As2FeAlO6 (Pmm2)

As2FeAlO6 was modelled from Bi2FeAlO6 (Pmm2; itself made from BiFeO3 by substitution) by replacing Bi by As.

How was it computed?
VASP relaxed the cell in rev-vdW-DF2, with PBE PAW potentials (O, Al, Fe, As), a 520 eV cutoff, Gaussian smearing of 0.1 eV. That geometry also served for r2SCAN+rVV10 (VASP).

Computing times, on virtual CPUs of a shared server
Method | k-points | One run
rev-vdW-DF2 (VASP) | 8×4×6 | 2.7 min on 6 CPUs
r2SCAN+rVV10 (VASP) | 8×4×6 | 6.4 min on 4 CPUs
One run is the wall time to compute the 10-atom cell from scratch, at fixed geometry with those k-points, plus any analysis of its bands, orbitals and charges, which differs between methods.

A machine-learned potential finds that this structure, once disturbed, distorts and gains at least 258 meV per atom. The spins were started parallel, and another order may lie lower.

Where are the atoms?
{"space_group": "Pmm2 (No. 25)", "abc_angstrom": [3.521, 7.009, 4.72], "angles": [90, 90, 90], "sites": [["O", "1a", 0, 0, 0.1547], ["O", "2g", 0, 0.2415, 0.6884], ["O", "1c", 0.5, 0, 0.6721], ["O", "1b", 0, 0.5, 0.131], ["O", "1d", 0.5, 0.5, 0.6995], ["Al", "1a", 0, 0, 0.5235], ["Fe", "1b", 0, 0.5, 0.5056], ["As", "2h", 0.5, 0.2462, 0.9264]]}

Al has 5 O at 1.74 to 1.90 Å; Fe has 5 O at 1.77 to 2.01 Å; As has 4 O at 2.08 to 2.10 Å.

What does the calculation predict?
Property | Method and value
Band gap (eV) | rev-vdW-DF2 gives 0.17, r2SCAN+rVV10 gives 0.71
Formation energy (eV/atom) | rev-vdW-DF2 gives −1.513
Spin moment per atom (μB) | rev-vdW-DF2 gives 0.50, r2SCAN+rVV10 gives 0.50
Volume per atom (Å³) | rev-vdW-DF2 gives 11.65

The rev-vdW-DF2 gap is so narrow that the bands may be crossed or inverted.